Relaxed structures: K2PdO3

In K2PdO3, a fraction x of the O atoms was replaced by S. Every composition used one cell of 12 atoms with 6 of these sites, and the atoms and the lattice relaxed.

K2PdO3 (C2/m), relaxed in HSE06 (our DFT code):
{"group": "C2/m", "cell": {"a": 5.672, "b": 9.827, "c": 6.316, "beta": 108.09}, "sites": [["K", "2a", 0, 0, 0], ["K", "2d", 0, 0.5, 0.5], ["K", "4g", 0, 0.3442, 0], ["O", "4i", 0.1764, 0, 0.682], ["O", "8j", 0.2426, 0.1936, 0.3158], ["Pd", "4h", 0, 0.1669, 0.5]]}

K2PdO3 (C2/m), relaxed in optPBE-vdW (VASP):
{"group": "C2/m", "cell": {"a": 5.806, "b": 10.059, "c": 6.34, "beta": 108.38}, "sites": [["K", "2a", 0, 0, 0], ["K", "2d", 0, 0.5, 0.5], ["K", "4g", 0, 0.345, 0], ["O", "4i", 0.18, 0, 0.6852], ["O", "8j", 0.2425, 0.1923, 0.3114], ["Pd", "4h", 0, 0.1669, 0.5]]}

K2PdO3 (C2/m), relaxed in r2SCAN+rVV10 (our DFT code):
{"group": "C2/m", "cell": {"a": 5.675, "b": 9.834, "c": 6.265, "beta": 108.21}, "sites": [["K", "2a", 0, 0, 0], ["K", "2d", 0, 0.5, 0.5], ["K", "4g", 0, 0.3461, 0], ["O", "4i", 0.1795, 0, 0.6848], ["O", "8j", 0.2421, 0.1926, 0.3115], ["Pd", "4h", 0, 0.1669, 0.5]]}

K4Pd2SO5 (Cm), relaxed in PBEsol (our DFT code):
{"group": "Cm", "cell": {"a": 5.825, "b": 10.186, "c": 6.733, "beta": 114.0}, "sites": [["K", "2a", 0.0249, 0, 0.5442], ["K", "2a", 0.48, 0.5, 0.961], ["K", "4b", 0.1223, 0.3175, 0.0108], ["O", "2a", 0.4801, 0, 0.6861], ["O", "4b", 0.0758, 0.1865, 0.3213], ["O", "4b", 0.3417, 0.3044, 0.6805], ["Pd", "4b", 0.4675, 0.1737, 0.4974], ["S", "2a", 0.0001, 0.5, 0.2888]]}

K4Pd2SO5 (Cm), relaxed in r2SCAN (our DFT code):
{"group": "Cm", "cell": {"a": 5.856, "b": 10.174, "c": 6.701, "beta": 112.74}, "sites": [["K", "2a", 0.0257, 0, 0.5579], ["K", "2a", 0.4872, 0.5, 0.9849], ["K", "4b", 0.1289, 0.3123, 0.0039], ["O", "2a", 0.4769, 0, 0.6827], ["O", "4b", 0.0753, 0.1838, 0.319], ["O", "4b", 0.3311, 0.302, 0.6789], ["Pd", "4b", 0.4646, 0.1733, 0.4939], ["S", "2a", 0.0105, 0.5, 0.2831]]}

K4Pd2SO5 (Cm), relaxed in optPBE-vdW (VASP):
{"group": "Cm", "cell": {"a": 5.945, "b": 10.393, "c": 6.853, "beta": 114.03}, "sites": [["K", "2a", 0.0244, 0, 0.5432], ["K", "2a", 0.4822, 0.5, 0.9634], ["K", "4b", 0.1219, 0.3176, 0.0101], ["O", "2a", 0.4804, 0, 0.6888], ["O", "4b", 0.0755, 0.1865, 0.3197], ["O", "4b", 0.3418, 0.3047, 0.6814], ["Pd", "4b", 0.4677, 0.1737, 0.4974], ["S", "2a", 0.4994, 0, 0.2873]]}

K4Pd2S3O3 (Cm), relaxed in PBEsol (our DFT code):
{"group": "Cm", "cell": {"a": 6.218, "b": 10.607, "c": 7.076, "beta": 101.22}, "sites": [["K", "2a", 0.0382, 0.5, 0.5083], ["K", "2a", 0.4794, 0.5, 0.0745], ["K", "4b", 0.4877, 0.1813, 0.9195], ["O", "2a", 0.3688, 0.5, 0.3794], ["O", "4b", 0.2267, 0.303, 0.6677], ["Pd", "4b", 0.0031, 0.1664, 0.5137], ["S", "2a", 0.1622, 0, 0.7149], ["S", "4b", 0.2582, 0.2007, 0.3105]]}

K4Pd2S3O3 (Cm), relaxed in r2SCAN (our DFT code):
{"group": "Cm", "cell": {"a": 6.276, "b": 10.612, "c": 7.109, "beta": 100.98}, "sites": [["K", "2a", 0.0411, 0.5, 0.5091], ["K", "2a", 0.4622, 0.5, 0.0655], ["K", "4b", 0.4884, 0.1827, 0.9226], ["O", "2a", 0.3715, 0.5, 0.3795], ["O", "4b", 0.2285, 0.3032, 0.669], ["Pd", "4b", 0.004, 0.1666, 0.5139], ["S", "2a", 0.1655, 0, 0.7168], ["S", "4b", 0.259, 0.199, 0.309]]}

K4Pd2S3O3 (Cm), relaxed in optPBE-vdW (VASP):
{"group": "Cm", "cell": {"a": 6.429, "b": 10.773, "c": 7.025, "beta": 102.29}, "sites": [["K", "2a", 0.0464, 0.5, 0.5016], ["K", "2a", 0.447, 0.5, 0.0392], ["K", "4b", 0.4884, 0.1781, 0.9329], ["O", "2a", 0.3727, 0.5, 0.3707], ["O", "4b", 0.231, 0.3056, 0.6792], ["Pd", "4b", 0.005, 0.1668, 0.5159], ["S", "2a", 0.1773, 0, 0.713], ["S", "4b", 0.2538, 0.1979, 0.3098]]}

K4Pd2S3O3 (Cm), relaxed in r2SCAN+rVV10 (our DFT code):
{"group": "Cm", "cell": {"a": 6.267, "b": 10.505, "c": 7.017, "beta": 100.97}, "sites": [["K", "2a", 0.0425, 0.5, 0.5061], ["K", "2a", 0.4451, 0.5, 0.0524], ["K", "4b", 0.4886, 0.1819, 0.9276], ["O", "2a", 0.3741, 0.5, 0.3778], ["O", "4b", 0.2315, 0.3049, 0.6731], ["Pd", "4b", 0.0052, 0.1671, 0.5152], ["S", "2a", 0.171, 0, 0.7178], ["S", "4b", 0.2583, 0.1983, 0.3071]]}

K4Pd2S5O (Cm), relaxed in PBEsol (our DFT code):
{"group": "Cm", "cell": {"a": 6.631, "b": 11.152, "c": 7.122, "beta": 104.78}, "sites": [["K", "2a", 0.0092, 0, 0.9529], ["K", "2a", 0.4763, 0, 0.535], ["K", "4b", 0.0023, 0.3537, 0.0065], ["O", "2a", 0.1502, 0, 0.6581], ["Pd", "4b", 0.004, 0.1601, 0.503], ["S", "2a", 0.3264, 0.5, 0.3155], ["S", "4b", 0.255, 0.3006, 0.6929], ["S", "4b", 0.2576, 0.1972, 0.3168]]}

K4Pd2S5O (Cm), relaxed in r2SCAN (our DFT code):
{"group": "Cm", "cell": {"a": 6.695, "b": 11.18, "c": 7.189, "beta": 104.57}, "sites": [["K", "2a", 0.0155, 0, 0.9583], ["K", "2a", 0.4758, 0, 0.5396], ["K", "4b", 0.0034, 0.3547, 0.006], ["O", "2a", 0.146, 0, 0.6559], ["Pd", "4b", 0.0028, 0.1601, 0.5016], ["S", "2a", 0.3231, 0.5, 0.3153], ["S", "4b", 0.2562, 0.3007, 0.6943], ["S", "4b", 0.2574, 0.1953, 0.3135]]}

K4Pd2S5O (Cm), relaxed in optPBE-vdW (VASP):
{"group": "Cm", "cell": {"a": 6.686, "b": 11.573, "c": 7.189, "beta": 107.26}, "sites": [["K", "2a", 0.0136, 0, 0.9664], ["K", "2a", 0.4708, 0, 0.5139], ["K", "4b", 0.4872, 0.1391, 0.9888], ["O", "2a", 0.1751, 0, 0.68], ["Pd", "4b", 0.0096, 0.1605, 0.5101], ["S", "2a", 0.3313, 0.5, 0.3184], ["S", "4b", 0.2498, 0.2031, 0.3132], ["S", "4b", 0.2581, 0.309, 0.6985]]}

K2PdS3 (C2/m), relaxed in PBEsol (our DFT code):
{"group": "C2/m", "cell": {"a": 6.693, "b": 11.693, "c": 7.431, "beta": 109.24}, "sites": [["K", "2a", 0, 0, 0], ["K", "2d", 0, 0.5, 0.5], ["K", "4g", 0, 0.351, 0], ["Pd", "4h", 0, 0.1671, 0.5], ["S", "4i", 0.1732, 0, 0.6806], ["S", "8j", 0.2377, 0.1964, 0.3171]]}

K2PdS3 (C2/m), relaxed in r2SCAN (our DFT code):
{"group": "C2/m", "cell": {"a": 6.753, "b": 11.761, "c": 7.499, "beta": 108.86}, "sites": [["K", "2a", 0, 0, 0], ["K", "2d", 0, 0.5, 0.5], ["K", "4g", 0, 0.3515, 0], ["Pd", "4h", 0, 0.1672, 0.5], ["S", "4i", 0.1741, 0, 0.6814], ["S", "8j", 0.2385, 0.1959, 0.3151]]}

K2PdS3 (C2/m), relaxed in optPBE-vdW (VASP):
{"group": "C2/m", "cell": {"a": 6.829, "b": 11.891, "c": 7.51, "beta": 108.87}, "sites": [["K", "2a", 0, 0, 0], ["K", "2d", 0, 0.5, 0.5], ["K", "4g", 0, 0.3511, 0], ["Pd", "4h", 0, 0.1673, 0.5], ["S", "4i", 0.1756, 0, 0.6827], ["S", "8j", 0.239, 0.1952, 0.3129]]}

K2PdS3 (C2/m), relaxed in r2SCAN+rVV10 (our DFT code):
{"group": "C2/m", "cell": {"a": 6.708, "b": 11.676, "c": 7.452, "beta": 108.72}, "sites": [["K", "2a", 0, 0, 0], ["K", "2d", 0, 0.5, 0.5], ["K", "4g", 0, 0.3527, 0], ["Pd", "4h", 0, 0.1673, 0.5], ["S", "4i", 0.175, 0, 0.682], ["S", "8j", 0.2386, 0.1954, 0.313]]}
